Relaxed structures: HfSiC2

Biaxial strain was applied to HfSiC2 in the (001) plane. Positive strain is tensile. Indices refer to the conventional cell of the ordered crystal (P-4m2). The atoms and the rest of the lattice relaxed, so that the only stress is the imposed one.

HfSiC2 (P-4m2), relaxed in PW91 (VASP):
{"group": "P-4m2", "cell": {"a": 3.313, "c": 4.827}, "sites": [["C", "2g", 0, 0.5, 0.284], ["Hf", "1b", 0.5, 0.5, 0], ["Si", "1d", 0, 0, 0.5]]}

HfSiC2 (P-4m2), relaxed in LAK (VASP):
{"group": "P-4m2", "cell": {"a": 3.321, "c": 4.812}, "sites": [["C", "2g", 0, 0.5, 0.2837], ["Hf", "1b", 0.5, 0.5, 0], ["Si", "1d", 0, 0, 0.5]]}

HfSiC2 (P-4m2), relaxed in vdW-DF-C09 (SIESTA):
{"group": "P-4m2", "cell": {"a": 3.306, "c": 4.817}, "sites": [["C", "2g", 0, 0.5, 0.282], ["Hf", "1b", 0.5, 0.5, 0], ["Si", "1d", 0, 0, 0.5]]}

HfSiC2 (P-4m2), -0.75% biaxial strain in the (001) plane, relaxed in r2SCAN (VASP):
{"group": "P-4m2", "cell": {"a": 3.275, "c": 4.824}, "sites": [["C", "2g", 0, 0.5, 0.2839], ["Hf", "1b", 0.5, 0.5, 0], ["Si", "1d", 0, 0, 0.5]]}

HfSiC2 (P-4m2), -0.75% biaxial strain in the (001) plane, relaxed in PBEsol (Quantum ESPRESSO):
{"group": "P-4m2", "cell": {"a": 3.261, "c": 4.823}, "sites": [["C", "2g", 0, 0.5, 0.2841], ["Hf", "1b", 0.5, 0.5, 0], ["Si", "1d", 0, 0, 0.5]]}

HfSiC2 (P-4m2), -0.75% biaxial strain in the (001) plane, relaxed in PW91 (VASP):
{"group": "P-4m2", "cell": {"a": 3.288, "c": 4.858}, "sites": [["C", "2g", 0, 0.5, 0.2843], ["Hf", "1b", 0.5, 0.5, 0], ["Si", "1d", 0, 0, 0.5]]}

HfSiC2 (P-4m2), -0.75% biaxial strain in the (001) plane, relaxed in LAK (VASP):
{"group": "P-4m2", "cell": {"a": 3.295, "c": 4.841}, "sites": [["C", "2g", 0, 0.5, 0.284], ["Hf", "1b", 0.5, 0.5, 0], ["Si", "1d", 0, 0, 0.5]]}

HfSiC2 (P-4m2), -0.75% biaxial strain in the (001) plane, relaxed in vdW-DF-C09 (SIESTA):
{"group": "P-4m2", "cell": {"a": 3.281, "c": 4.849}, "sites": [["C", "2g", 0, 0.5, 0.2822], ["Hf", "1b", 0.5, 0.5, 0], ["Si", "1d", 0, 0, 0.5]]}

HfSiC2 (P-4m2), +0.75% biaxial strain in the (001) plane, relaxed in r2SCAN (VASP):
{"group": "P-4m2", "cell": {"a": 3.324, "c": 4.762}, "sites": [["C", "2g", 0, 0.5, 0.2834], ["Hf", "1b", 0.5, 0.5, 0], ["Si", "1d", 0, 0, 0.5]]}

HfSiC2 (P-4m2), +0.75% biaxial strain in the (001) plane, relaxed in PBEsol (Quantum ESPRESSO):
{"group": "P-4m2", "cell": {"a": 3.31, "c": 4.756}, "sites": [["C", "2g", 0, 0.5, 0.2838], ["Hf", "1b", 0.5, 0.5, 0], ["Si", "1d", 0, 0, 0.5]]}

HfSiC2 (P-4m2), +0.75% biaxial strain in the (001) plane, relaxed in PW91 (VASP):
{"group": "P-4m2", "cell": {"a": 3.338, "c": 4.794}, "sites": [["C", "2g", 0, 0.5, 0.2838], ["Hf", "1b", 0.5, 0.5, 0], ["Si", "1d", 0, 0, 0.5]]}

HfSiC2 (P-4m2), +0.75% biaxial strain in the (001) plane, relaxed in LAK (VASP):
{"group": "P-4m2", "cell": {"a": 3.345, "c": 4.784}, "sites": [["C", "2g", 0, 0.5, 0.2833], ["Hf", "1b", 0.5, 0.5, 0], ["Si", "1d", 0, 0, 0.5]]}

HfSiC2 (P-4m2), +0.75% biaxial strain in the (001) plane, relaxed in vdW-DF-C09 (SIESTA):
{"group": "P-4m2", "cell": {"a": 3.331, "c": 4.783}, "sites": [["C", "2g", 0, 0.5, 0.2817], ["Hf", "1b", 0.5, 0.5, 0], ["Si", "1d", 0, 0, 0.5]]}

HfSiC2 (P-4m2), +1.5% biaxial strain in the (001) plane, relaxed in r2SCAN (VASP):
{"group": "P-4m2", "cell": {"a": 3.349, "c": 4.729}, "sites": [["C", "2g", 0, 0.5, 0.2831], ["Hf", "1b", 0.5, 0.5, 0], ["Si", "1d", 0, 0, 0.5]]}

HfSiC2 (P-4m2), +1.5% biaxial strain in the (001) plane, relaxed in PBEsol (Quantum ESPRESSO):
{"group": "P-4m2", "cell": {"a": 3.334, "c": 4.718}, "sites": [["C", "2g", 0, 0.5, 0.2837], ["Hf", "1b", 0.5, 0.5, 0], ["Si", "1d", 0, 0, 0.5]]}

HfSiC2 (P-4m2), +1.5% biaxial strain in the (001) plane, relaxed in PW91 (VASP):
{"group": "P-4m2", "cell": {"a": 3.363, "c": 4.759}, "sites": [["C", "2g", 0, 0.5, 0.2835], ["Hf", "1b", 0.5, 0.5, 0], ["Si", "1d", 0, 0, 0.5]]}

HfSiC2 (P-4m2), +1.5% biaxial strain in the (001) plane, relaxed in LAK (VASP):
{"group": "P-4m2", "cell": {"a": 3.37, "c": 4.754}, "sites": [["C", "2g", 0, 0.5, 0.283], ["Hf", "1b", 0.5, 0.5, 0], ["Si", "1d", 0, 0, 0.5]]}

HfSiC2 (P-4m2), +1.5% biaxial strain in the (001) plane, relaxed in vdW-DF-C09 (SIESTA):
{"group": "P-4m2", "cell": {"a": 3.356, "c": 4.745}, "sites": [["C", "2g", 0, 0.5, 0.2815], ["Hf", "1b", 0.5, 0.5, 0], ["Si", "1d", 0, 0, 0.5]]}

HfSiC2 (P-4m2), +1.5% biaxial strain in the (001) plane, other dimensions held, relaxed in r2SCAN (VASP):
{"group": "P-4m2", "cell": {"a": 3.349, "c": 4.794}, "sites": [["C", "2g", 0, 0.5, 0.2825], ["Hf", "1b", 0.5, 0.5, 0], ["Si", "1d", 0, 0, 0.5]]}

HfSiC2 (P-4m2), +1.5% biaxial strain in the (001) plane, other dimensions held, relaxed in PBEsol (Quantum ESPRESSO):
{"group": "P-4m2", "cell": {"a": 3.334, "c": 4.791}, "sites": [["C", "2g", 0, 0.5, 0.2828], ["Hf", "1b", 0.5, 0.5, 0], ["Si", "1d", 0, 0, 0.5]]}

HfSiC2 (P-4m2), +1.5% biaxial strain in the (001) plane, other dimensions held, relaxed in PW91 (VASP):
{"group": "P-4m2", "cell": {"a": 3.363, "c": 4.827}, "sites": [["C", "2g", 0, 0.5, 0.2827], ["Hf", "1b", 0.5, 0.5, 0], ["Si", "1d", 0, 0, 0.5]]}

HfSiC2 (P-4m2), +1.5% biaxial strain in the (001) plane, other dimensions held, relaxed in LAK (VASP):
{"group": "P-4m2", "cell": {"a": 3.37, "c": 4.813}, "sites": [["C", "2g", 0, 0.5, 0.2824], ["Hf", "1b", 0.5, 0.5, 0], ["Si", "1d", 0, 0, 0.5]]}

HfSiC2 (P-4m2), +1.5% biaxial strain in the (001) plane, other dimensions held, relaxed in vdW-DF-C09 (SIESTA):
{"group": "P-4m2", "cell": {"a": 3.356, "c": 4.817}, "sites": [["C", "2g", 0, 0.5, 0.2807], ["Hf", "1b", 0.5, 0.5, 0], ["Si", "1d", 0, 0, 0.5]]}
